Relaxed structures: KSmSe2

A uniaxial stress strained KSmSe2 along [11-20]. Positive strain is tensile. The atoms and the rest of the lattice relaxed, so that the only stress is the imposed one.

KSmSe2 (R-3m), -2% uniaxial strain along [11-20], spin-polarized, relaxed in PBEsol (VASP):
{"group": "C2/m", "cell": {"a": 7.453, "b": 4.186, "c": 7.903, "beta": 107.63}, "sites": [["K", "2a", 0, 0, 0], ["Se", "4i", 0.2366, 0, 0.7077], ["Sm", "2d", 0, 0.5, 0.5]]}

KSmSe2 (R-3m), +1% uniaxial strain along [11-20], spin-polarized, relaxed in PBEsol (VASP):
{"group": "C2/m", "cell": {"a": 7.374, "b": 4.315, "c": 7.876, "beta": 108.5}, "sites": [["K", "2a", 0, 0, 0], ["Se", "4i", 0.2353, 0, 0.7065], ["Sm", "2d", 0, 0.5, 0.5]]}

KSmSe2 (R-3m), +2% uniaxial strain along [11-20], spin-polarized, relaxed in PBEsol (VASP):
{"group": "C2/m", "cell": {"a": 7.351, "b": 4.357, "c": 7.866, "beta": 108.76}, "sites": [["K", "2a", 0, 0, 0], ["Se", "4i", 0.235, 0, 0.7061], ["Sm", "2d", 0, 0.5, 0.5]]}

KSmSe2 (R-3m), +2% uniaxial strain along [11-20], other dimensions held, spin-polarized, relaxed in PBEsol (VASP):
{"group": "C2/m", "cell": {"a": 7.399, "b": 4.357, "c": 7.886, "beta": 108.23}, "sites": [["K", "2a", 0, 0, 0], ["Se", "4i", 0.2336, 0, 0.705], ["Sm", "2d", 0, 0.5, 0.5]]}
